Relaxed structures: MgBi2O6

Films of MgBi2O6 with (001) faces were cut to different thicknesses. Each has the bulk's composition, and bare surfaces. The in-plane lattice was held at the bulk's, and all atoms relaxed.

MgBi2O6 (P42/mnm), relaxed in PBEsol+D3(BJ) (SIESTA):
{"group": "P4_2/mnm", "cell": {"a": 4.84, "c": 9.954}, "sites": [["Bi", "4e", 0, 0, 0.3338], ["Mg", "2a", 0, 0, 0], ["O", "4f", 0.1992, 0.8008, 0.5], ["O", "8j", 0.1892, 0.8108, 0.1633]]}

The (001) surface of MgBi2O6 (P42/mnm), 4.9 Å film, relaxed in HSE06 (our DFT code):
9
Lattice="4.831 0 0 0 4.831 0 0 0 16.2731" pbc="T T F"
O 3.766 1.065 6.259
O 1.065 3.766 6.259
Bi 2.415 2.415 6.575
Mg 0 0 8.137
O 1.43 1.43 8.137
O 3.401 3.401 8.137
Bi 2.415 2.415 9.698
O 3.766 1.065 10.014
O 1.065 3.766 10.014

The (001) surface of MgBi2O6 (P42/mnm), 4.9 Å film, relaxed in PBEsol (our DFT code):
9
Lattice="4.8511 0 0 0 4.8511 0 0 0 16.2731" pbc="T T F"
O 3.791 1.06 6.249
O 1.06 3.791 6.249
Bi 2.426 2.426 6.569
Mg 0 0 8.137
O 1.426 1.426 8.137
O 3.425 3.425 8.137
Bi 2.426 2.426 9.704
O 3.791 1.06 10.025
O 1.06 3.791 10.025

The (001) surface of MgBi2O6 (P42/mnm), 4.9 Å film, relaxed in r2SCAN (our DFT code):
9
Lattice="4.843 0 0 0 4.843 0 0 0 16.2731" pbc="T T F"
O 3.788 1.055 6.271
O 1.055 3.788 6.271
Bi 2.422 2.422 6.57
Mg 0 0 8.137
O 1.428 1.428 8.137
O 3.415 3.415 8.137
Bi 2.422 2.422 9.703
O 3.788 1.055 10.002
O 1.055 3.788 10.002

The (001) surface of MgBi2O6 (P42/mnm), 4.9 Å film, relaxed in PBEsol+D3(BJ) (SIESTA):
9
Lattice="4.8401 0 0 0 4.8401 0 0 0 16.2731" pbc="T T F"
O 3.812 1.028 6.19
O 1.028 3.812 6.19
Bi 2.42 2.42 6.539
Mg 0 0 8.137
O 1.415 1.415 8.137
O 3.425 3.425 8.137
Bi 2.42 2.42 9.734
O 3.812 1.028 10.083
O 1.028 3.812 10.083

The (001) surface of MgBi2O6 (P42/mnm), 9.8 Å film, relaxed in HSE06 (our DFT code):
18
Lattice="4.831 0 0 0 4.831 0 0 0 21.1777" pbc="T T F"
O 3.767 1.064 6.312
O 1.064 3.767 6.312
Bi 2.415 2.415 6.685
Mg 0 0 8.011
O 1.454 1.454 8.231
O 3.377 3.377 8.231
O 3.89 0.941 9.742
O 0.941 3.89 9.742
Bi 2.415 2.415 9.857
Bi 0 0 11.321
O 1.475 1.475 11.436
O 3.356 3.356 11.436
O 3.87 0.961 12.947
O 0.961 3.87 12.947
Mg 2.415 2.415 13.167
Bi 0 0 14.492
O 1.351 1.351 14.866
O 3.48 3.48 14.866

The (001) surface of MgBi2O6 (P42/mnm), 9.8 Å film, relaxed in PBEsol (our DFT code):
18
Lattice="4.8511 0 0 0 4.8511 0 0 0 21.1777" pbc="T T F"
O 3.792 1.059 6.27
O 1.059 3.792 6.27
Bi 2.426 2.426 6.664
Mg 0 0 7.963
O 1.447 1.447 8.209
O 3.404 3.404 8.209
O 3.914 0.937 9.704
O 0.937 3.914 9.704
Bi 2.426 2.426 9.855
Bi 0 0 11.323
O 1.488 1.488 11.474
O 3.363 3.363 11.474
O 3.873 0.979 12.968
O 0.979 3.873 12.968
Mg 2.426 2.426 13.215
Bi 0 0 14.514
O 1.367 1.367 14.907
O 3.484 3.484 14.907

The (001) surface of MgBi2O6 (P42/mnm), 9.8 Å film, relaxed in r2SCAN (our DFT code):
18
Lattice="4.843 0 0 0 4.843 0 0 0 21.1777" pbc="T T F"
O 3.789 1.054 6.299
O 1.054 3.789 6.299
Bi 2.422 2.422 6.663
Mg 0 0 7.987
O 1.449 1.449 8.211
O 3.394 3.394 8.211
O 3.905 0.938 9.719
O 0.938 3.905 9.719
Bi 2.422 2.422 9.85
Bi 0 0 11.327
O 1.483 1.483 11.458
O 3.36 3.36 11.458
O 3.871 0.972 12.967
O 0.972 3.871 12.967
Mg 2.422 2.422 13.19
Bi 0 0 14.515
O 1.368 1.368 14.879
O 3.475 3.475 14.879

The (001) surface of MgBi2O6 (P42/mnm), 9.8 Å film, relaxed in PBEsol+D3(BJ) (SIESTA):
18
Lattice="4.8401 0 0 0 4.8401 0 0 0 21.1777" pbc="T T F"
O 3.818 1.022 6.178
O 1.022 3.818 6.178
Bi 2.42 2.42 6.595
Mg 0 0 7.907
O 1.433 1.433 8.168
O 3.408 3.408 8.168
O 3.918 0.922 9.667
O 0.922 3.918 9.667
Bi 2.42 2.42 9.836
Bi 0 0 11.342
O 1.498 1.498 11.511
O 3.342 3.342 11.511
O 3.853 0.988 13.01
O 0.988 3.853 13.01
Mg 2.42 2.42 13.271
Bi 0 0 14.583
O 1.398 1.398 15
O 3.442 3.442 15

The (001) surface of MgBi2O6 (P42/mnm), 14.7 Å film, relaxed in HSE06 (our DFT code):
27
Lattice="4.831 0 0 0 4.831 0 0 0 26.0823" pbc="T T F"
O 3.768 1.063 6.337
O 1.063 3.768 6.337
Bi 2.415 2.415 6.693
Mg 0 0 8.08
O 1.454 1.454 8.245
O 3.377 3.377 8.245
O 3.894 0.937 9.804
O 0.937 3.894 9.804
Bi 2.415 2.415 9.861
Bi 0 0 11.413
O 1.478 1.478 11.443
O 3.353 3.353 11.443
O 3.894 0.937 13.041
Mg 2.415 2.415 13.041
O 0.937 3.894 13.041
O 1.478 1.478 14.639
O 3.353 3.353 14.639
Bi 0 0 14.669
Bi 2.415 2.415 16.222
O 3.894 0.937 16.279
O 0.937 3.894 16.279
O 1.454 1.454 17.837
O 3.377 3.377 17.837
Mg 0 0 18.002
Bi 2.415 2.415 19.389
O 3.768 1.063 19.745
O 1.063 3.768 19.745

The (001) surface of MgBi2O6 (P42/mnm), 14.7 Å film, relaxed in PBEsol (our DFT code):
27
Lattice="4.8511 0 0 0 4.8511 0 0 0 26.0823" pbc="T T F"
O 3.793 1.058 6.266
O 1.058 3.793 6.266
Bi 2.426 2.426 6.639
Mg 0 0 8.006
O 1.447 1.447 8.19
O 3.404 3.404 8.19
O 3.919 0.932 9.742
O 0.932 3.919 9.742
Bi 2.426 2.426 9.824
Bi 0 0 11.396
O 1.492 1.492 11.445
O 3.359 3.359 11.445
O 3.898 0.953 13.041
Mg 2.426 2.426 13.041
O 0.953 3.898 13.041
O 1.492 1.492 14.637
O 3.359 3.359 14.637
Bi 0 0 14.687
O 3.919 0.932 16.341
Bi 2.426 2.426 16.258
O 0.932 3.919 16.341
O 1.447 1.447 17.892
O 3.404 3.404 17.892
Mg 0 0 18.076
Bi 2.426 2.426 19.443
O 3.793 1.058 19.817
O 1.058 3.793 19.817

The (001) surface of MgBi2O6 (P42/mnm), 14.7 Å film, relaxed in r2SCAN (our DFT code):
27
Lattice="4.843 0 0 0 4.843 0 0 0 26.0823" pbc="T T F"
O 3.79 1.053 6.305
O 1.053 3.79 6.305
Bi 2.422 2.422 6.652
Mg 0 0 8.035
O 1.449 1.449 8.204
O 3.394 3.394 8.204
O 3.909 0.934 9.762
Bi 2.422 2.422 9.834
O 0.934 3.909 9.762
Bi 0 0 11.402
O 1.486 1.486 11.444
O 3.357 3.357 11.444
O 3.894 0.949 13.041
Mg 2.422 2.422 13.041
O 0.949 3.894 13.041
O 1.486 1.486 14.638
O 3.357 3.357 14.638
Bi 0 0 14.68
Bi 2.422 2.422 16.248
O 3.909 0.934 16.32
O 0.934 3.909 16.32
O 1.449 1.449 17.878
O 3.394 3.394 17.878
Mg 0 0 18.048
Bi 2.422 2.422 19.431
O 3.79 1.053 19.777
O 1.053 3.79 19.777

The (001) surface of MgBi2O6 (P42/mnm), 14.7 Å film, relaxed in PBEsol+D3(BJ) (SIESTA):
27
Lattice="4.8401 0 0 0 4.8401 0 0 0 26.0823" pbc="T T F"
O 3.817 1.023 6.134
O 1.023 3.817 6.134
Bi 2.42 2.42 6.53
Mg 0 0 7.905
O 1.433 1.433 8.109
O 3.407 3.407 8.109
O 3.924 0.916 9.667
O 0.916 3.924 9.667
Bi 2.42 2.42 9.763
Bi 0 0 11.374
O 1.501 1.501 11.438
O 3.339 3.339 11.438
O 3.879 0.962 13.041
Mg 2.42 2.42 13.041
O 0.962 3.879 13.041
O 1.501 1.501 14.644
O 3.339 3.339 14.644
Bi 0 0 14.709
Bi 2.42 2.42 16.319
O 3.924 0.916 16.415
O 0.916 3.924 16.415
O 1.433 1.433 17.973
O 3.407 3.407 17.973
Mg 0 0 18.178
Bi 2.42 2.42 19.553
O 3.817 1.023 19.949
O 1.023 3.817 19.949

The (001) surface of MgBi2O6 (P42/mnm), 19.6 Å film, relaxed in HSE06 (our DFT code):
36
Lattice="4.831 0 0 0 4.831 0 0 0 30.9869" pbc="T T F"
O 3.768 1.063 6.37
O 1.063 3.768 6.37
Bi 2.415 2.415 6.73
Mg 0 0 8.107
O 1.454 1.454 8.28
O 3.376 3.376 8.28
O 3.894 0.937 9.831
O 0.937 3.894 9.831
Bi 2.415 2.415 9.897
Bi 0 0 11.436
O 1.478 1.478 11.48
O 3.353 3.353 11.48
O 3.893 0.938 13.063
Mg 2.415 2.415 13.094
O 0.938 3.893 13.063
Bi 0 0 14.682
O 1.481 1.481 14.697
O 3.35 3.35 14.697
O 3.896 0.935 16.29
Bi 2.415 2.415 16.305
O 0.935 3.896 16.29
Mg 0 0 17.892
O 1.477 1.477 17.924
O 3.354 3.354 17.924
O 3.894 0.937 19.507
O 0.937 3.894 19.507
Bi 2.415 2.415 19.551
Bi 0 0 21.09
O 1.478 1.478 21.155
O 3.353 3.353 21.155
O 3.87 0.961 22.707
O 0.961 3.87 22.707
Mg 2.415 2.415 22.88
Bi 0 0 24.257
O 1.352 1.352 24.616
O 3.479 3.479 24.616

The (001) surface of MgBi2O6 (P42/mnm), 19.6 Å film, relaxed in PBEsol (our DFT code):
36
Lattice="4.8511 0 0 0 4.8511 0 0 0 30.9869" pbc="T T F"
O 3.795 1.056 6.269
O 1.056 3.795 6.269
Bi 2.426 2.426 6.64
Mg 0 0 7.993
O 1.447 1.447 8.192
O 3.404 3.404 8.192
O 3.918 0.933 9.736
O 0.933 3.918 9.736
Bi 2.426 2.426 9.827
Bi 0 0 11.383
O 1.492 1.492 11.451
O 3.359 3.359 11.451
O 3.896 0.955 13.031
O 0.955 3.896 13.031
Mg 2.426 2.426 13.065
Bi 0 0 14.665
O 1.495 1.495 14.67
O 3.356 3.356 14.67
O 3.921 0.93 16.317
Bi 2.426 2.426 16.321
O 0.93 3.921 16.317
Mg 0 0 17.922
O 1.471 1.471 17.956
O 3.38 3.38 17.956
O 3.918 0.933 19.536
O 0.933 3.918 19.536
Bi 2.426 2.426 19.603
Bi 0 0 21.16
O 1.493 1.493 21.251
O 3.358 3.358 21.251
O 3.873 0.978 22.795
O 0.978 3.873 22.795
Mg 2.426 2.426 22.993
Bi 0 0 24.347
O 1.37 1.37 24.717
O 3.481 3.481 24.717

The (001) surface of MgBi2O6 (P42/mnm), 19.6 Å film, relaxed in r2SCAN (our DFT code):
36
Lattice="4.843 0 0 0 4.843 0 0 0 30.9869" pbc="T T F"
O 3.79 1.053 6.318
O 1.053 3.79 6.318
Bi 2.422 2.422 6.668
Mg 0 0 8.043
O 1.449 1.449 8.22
O 3.394 3.394 8.22
O 3.908 0.935 9.77
O 0.935 3.908 9.77
Bi 2.422 2.422 9.851
Bi 0 0 11.405
O 1.487 1.487 11.461
O 3.356 3.356 11.461
O 3.892 0.951 13.043
O 0.951 3.892 13.043
Mg 2.422 2.422 13.075
Bi 0 0 14.673
O 1.489 1.489 14.677
O 3.354 3.354 14.677
O 3.911 0.932 16.31
Bi 2.422 2.422 16.314
O 0.932 3.911 16.31
Mg 0 0 17.912
O 1.471 1.471 17.944
O 3.372 3.372 17.944
O 3.908 0.935 19.526
O 0.935 3.908 19.526
Bi 2.422 2.422 19.582
Bi 0 0 21.136
O 1.487 1.487 21.217
O 3.356 3.356 21.217
O 3.871 0.972 22.767
O 0.972 3.871 22.767
Mg 2.422 2.422 22.944
Bi 0 0 24.319
O 1.369 1.369 24.668
O 3.474 3.474 24.668

The (001) surface of MgBi2O6 (P42/mnm), 19.6 Å film, relaxed in PBEsol+D3(BJ) (SIESTA):
36
Lattice="4.8401 0 0 0 4.8401 0 0 0 30.9869" pbc="T T F"
O 3.815 1.025 6.097
O 1.025 3.815 6.097
Bi 2.42 2.42 6.499
Mg 0 0 7.862
O 1.433 1.433 8.078
O 3.407 3.407 8.078
O 3.923 0.917 9.624
O 0.917 3.923 9.624
Bi 2.42 2.42 9.733
Bi 0 0 11.324
O 1.501 1.501 11.408
O 3.339 3.339 11.408
O 3.877 0.963 12.992
Mg 2.42 2.42 13.028
O 0.963 3.877 12.992
Bi 0 0 14.645
O 1.504 1.504 14.641
O 3.336 3.336 14.641
O 3.924 0.916 16.346
Bi 2.42 2.42 16.342
O 0.916 3.924 16.346
Mg 0 0 17.958
O 1.457 1.457 17.995
O 3.383 3.383 17.995
O 3.921 0.919 19.579
O 0.919 3.921 19.579
Bi 2.42 2.42 19.662
Bi 0 0 21.254
O 1.503 1.503 21.362
O 3.337 3.337 21.362
O 3.853 0.987 22.909
O 0.987 3.853 22.909
Mg 2.42 2.42 23.125
Bi 0 0 24.488
O 1.395 1.395 24.89
O 3.445 3.445 24.89
